Relaxed structures: Li3BrI2

In Li3BrI2, every Li atom was replaced by Na, K, Cu or Ag. Each began in the structure of Li3BrI2, and the atoms and the lattice relaxed within its symmetry.

Li3BrI2 (Imm2), relaxed in PBEsol (VASP):
{"group": "Imm2", "cell": {"a": 4.365, "b": 13.104, "c": 6.119}, "sites": [["Br", "2b", 0, 0.5, 0.2817], ["I", "4d", 0, 0.1644, 0.2763], ["Li", "2a", 0, 0, 0.9975], ["Li", "4d", 0, 0.3436, 0.044]]}

Li3BrI2 (Imm2), relaxed in MS-PBEl (VASP):
{"group": "Imm2", "cell": {"a": 4.474, "b": 13.398, "c": 6.267}, "sites": [["Br", "2b", 0, 0.5, 0.7194], ["I", "4d", 0, 0.1646, 0.7226], ["Li", "2a", 0, 0, 0.0002], ["Li", "4d", 0, 0.3439, 0.9577]]}

Li3BrI2 (Imm2), relaxed in LDA (SIESTA):
{"group": "Imm2", "cell": {"a": 4.32, "b": 12.96, "c": 6.032}, "sites": [["Br", "2b", 0, 0.5, 0.2832], ["I", "4d", 0, 0.1644, 0.2759], ["Li", "2a", 0, 0, 0.9969], ["Li", "4d", 0, 0.3439, 0.044]]}

Na3BrI2 (Imm2), relaxed in r2SCAN (VASP):
{"group": "Imm2", "cell": {"a": 4.863, "b": 14.755, "c": 6.832}, "sites": [["Br", "2b", 0, 0.5, 0.28], ["I", "4d", 0, 0.164, 0.2748], ["Na", "2a", 0, 0, 0.0002], ["Na", "4d", 0, 0.342, 0.0451]]}

Na3BrI2 (Imm2), relaxed in MS-PBEl (VASP):
{"group": "Imm2", "cell": {"a": 4.962, "b": 14.966, "c": 7.046}, "sites": [["Br", "2b", 0, 0.5, 0.2805], ["I", "4d", 0, 0.1647, 0.276], ["Na", "2a", 0, 0, 0.0038], ["Na", "4d", 0, 0.3424, 0.0417]]}

K3BrI2 (Imm2), relaxed in r2SCAN (VASP):
{"group": "Imm2", "cell": {"a": 5.482, "b": 16.583, "c": 7.642}, "sites": [["Br", "2b", 0, 0.5, 0.2807], ["I", "4d", 0, 0.1641, 0.2754], ["K", "2a", 0, 0, 0.0016], ["K", "4d", 0, 0.3414, 0.0434]]}

K3BrI2 (Imm2), relaxed in MS-PBEl (VASP):
{"group": "Imm2", "cell": {"a": 5.607, "b": 16.905, "c": 7.9}, "sites": [["Br", "2b", 0, 0.5, 0.2798], ["I", "4d", 0, 0.1642, 0.2764], ["K", "2a", 0, 0, 0.0028], ["K", "4d", 0, 0.3412, 0.0422]]}

Cu3BrI2 (Imm2), relaxed in PBEsol (VASP):
{"group": "Imm2", "cell": {"a": 4.136, "b": 12.386, "c": 5.797}, "sites": [["Br", "2b", 0, 0.5, 0.2794], ["Cu", "2a", 0, 0, 0.0108], ["Cu", "4d", 0, 0.3381, 0.0372], ["I", "4d", 0, 0.1646, 0.2776]]}

Cu3BrI2 (Imm2), relaxed in r2SCAN (VASP):
{"group": "Imm2", "cell": {"a": 4.192, "b": 12.552, "c": 5.864}, "sites": [["Br", "2b", 0, 0.5, 0.7212], ["Cu", "2a", 0, 0, 0.9889], ["Cu", "4d", 0, 0.3374, 0.963], ["I", "4d", 0, 0.1645, 0.7221]]}

Cu3BrI2 (Imm2), relaxed in MS-PBEl (VASP):
{"group": "Imm2", "cell": {"a": 4.202, "b": 12.595, "c": 5.885}, "sites": [["Br", "2b", 0, 0.5, 0.2775], ["Cu", "2a", 0, 0, 0.018], ["Cu", "4d", 0, 0.3354, 0.0342], ["I", "4d", 0, 0.1648, 0.278]]}

Ag3BrI2 (Imm2), relaxed in MS-PBEl (VASP):
{"group": "Imm2", "cell": {"a": 4.616, "b": 13.826, "c": 6.474}, "sites": [["Ag", "2a", 0, 0, 0.9806], ["Ag", "4d", 0, 0.3347, 0.9671], ["Br", "2b", 0, 0.5, 0.7221], ["I", "4d", 0, 0.1649, 0.7217]]}

Ag3BrI2 (Imm2), relaxed in LDA (SIESTA):
{"group": "Imm2", "cell": {"a": 4.487, "b": 13.433, "c": 6.182}, "sites": [["Ag", "2a", 0, 0, 0.0074], ["Ag", "4d", 0, 0.3376, 0.0386], ["Br", "2b", 0, 0.5, 0.2797], ["I", "4d", 0, 0.164, 0.2778]]}
